Computed properties of Sr4Ag3Ga (Pmm2)

Sr4Ag3Ga was derived from Sr4Zn3Ga (Pmm2) by replacing Zn by Ag.

Method
We optimised the atoms and lattice with plane-wave r2SCAN in our DFT code, keeping the symmetry. For comparison we relaxed it with the hybrid HISS (our DFT code), PBEsol (our DFT code) and the machine-learned potential PET-MAD-S 1.6.

Computing times, on virtual CPUs of a shared AMD EPYC server
Method | k-points | One run
r2SCAN (our DFT code) | 9×8×4 | 2.7 min on 2 CPUs
PBEsol (our DFT code) | 9×8×4 | 2.6 min on 1 CPU
v2-sregTM (VASP) | 9×8×4 | not given
r2SCAN+SOC (our DFT code) | 9×8×4 | 3.3 min on 4 CPUs
HISS (our DFT code) | 7×7×3 | 1.7 min on 6 CPUs
PET-MAD-S 1.6 | n/a | under 1 s on 1 CPU
One run is the wall time to compute the 8-atom cell from scratch, at fixed geometry with those k-points, plus any analysis of its bands, orbitals and charges, which differs between methods.

HISS tends to make a metal's bands too wide and its moments too large, so a GGA is often nearer to measurement. HISS is a doubly range-separated hybrid on PBE, with exact exchange only at middle range. The density of states is a broadened average over interpolated bands, and can be 20% or more from the value at the Fermi level itself.

Structure
data_Sr4Ag3Ga
_symmetry_space_group_name_H-M 'Pmm2'
_symmetry_Int_Tables_number 25
_cell_length_a 4.429
_cell_length_b 4.782
_cell_length_c 11.889
_cell_angle_alpha 90
_cell_angle_beta 90
_cell_angle_gamma 90
loop_
_atom_site_label
_atom_site_fract_x
_atom_site_fract_y
_atom_site_fract_z
Ag1 0 0 0.2902
Ag2 0.5 0 0.7985
Ag3 0 0.5 0.4253
Ga1 0.5 0.5 0.9225
Sr1 0 0 0.9972
Sr2 0.5 0 0.4987
Sr3 0 0.5 0.7182
Sr4 0.5 0.5 0.2143

Properties
Property | Method and value
Formation energy (eV/atom) | r2SCAN gives −0.317, PBEsol gives −0.300, PET-MAD-S 1.6 gives −0.333
Volume per atom (Å³) | r2SCAN gives 31.48, HISS gives 32.74, PBEsol gives 30.14, PET-MAD-S 1.6 gives 31.49
Bulk modulus (GPa) | r2SCAN gives 30, PBEsol gives 31, PET-MAD-S 1.6 gives 32
Density of states at E_F (states/eV per atom) | r2SCAN gives 0.64, HISS gives 0.60, PBEsol gives 0.63
Shear modulus (GPa) | r2SCAN gives 13, PBEsol gives 14, PET-MAD-S 1.6 gives 15
Debye temperature from elasticity (K) | r2SCAN gives 173, PBEsol gives 179, PET-MAD-S 1.6 gives 184

It has no band gap in r2SCAN. It has none in HISS either.

Stability
At 0 K, PBEsol finds no imaginary vibration at the zone centre.